Trigonal Zr5S6Te4 from first principles

Zr5S6Te4 was modelled from Hf5S6Te4 (P3m1; itself made from HfS2 by substitution) by replacing Hf by Zr.

We optimised the atoms and lattice with plane-wave r2SCAN+D3(BJ) in VASP, keeping the symmetry. We then ran TASK (VASP) on the result. For comparison we relaxed it with rev-vdW-DF2 (VASP).

Computing times, on virtual CPUs of a shared Intel Xeon server
Method | k-points | One run
r2SCAN+D3(BJ) (VASP) | 11×11×1 | not given
r2SCAN+D3(BJ) (GPAW) | 11×11×1 | 7.7 min on 8 CPUs
rev-vdW-DF2 (VASP) | 11×11×1 | not given
r2SCAN+rVV10 (VASP) | 11×11×1 | not given
TASK (VASP) | 11×11×1 | not given
One run is the wall time to compute the 15-atom cell from scratch, at fixed geometry with those k-points, plus any analysis of its bands, orbitals and charges, which differs between methods.

Spin-orbit coupling is left out of the properties listed below, though the crystal holds Te. The formation energy's elemental references include the S8 molecule. TASK is a meta-GGA for band gaps, whose exchange depends strongly on the kinetic energy density, with LDA correlation. The density of states is a broadened average over interpolated bands, and can be 20% or more from the value at the Fermi level itself.

The crystal is trigonal (P3m1). Its primitive cell in fractional coordinates:
a, b, c = 3.79, 3.79, 31.267 Å; α, β, γ = 90°, 90°, 120°
S 0.6667 0.3333 0.1499
S 0.6667 0.3333 0.5581
S 0.3333 0.6667 0.4629
S 0.6667 0.3333 0.7421
S 0.3333 0.6667 0.6469
S 0.6667 0.3333 0.946
Te 0.3333 0.6667 0.049
Te 0.6667 0.3333 0.36
Te 0.3333 0.6667 0.253
Te 0.3333 0.6667 0.845
Zr 0 0 0.9878
Zr 0 0 0.1918
Zr 0 0 0.4213
Zr 0 0 0.6025
Zr 0 0 0.7837

Property | r2SCAN+D3(BJ) | rev-vdW-DF2 | TASK
Band gap (eV) | 0.00 | 0.00 | 0.10
Formation energy (eV/atom) | −1.532 | −1.377 | n/a
Volume per atom (Å³) | 25.93 | 25.48 | n/a
Density of states within 0.4 eV of E_F (states/eV per atom) | 0.26 | 0.32 | n/a

It has no band gap in r2SCAN+D3(BJ), and the states at the Fermi level are mainly Zr d.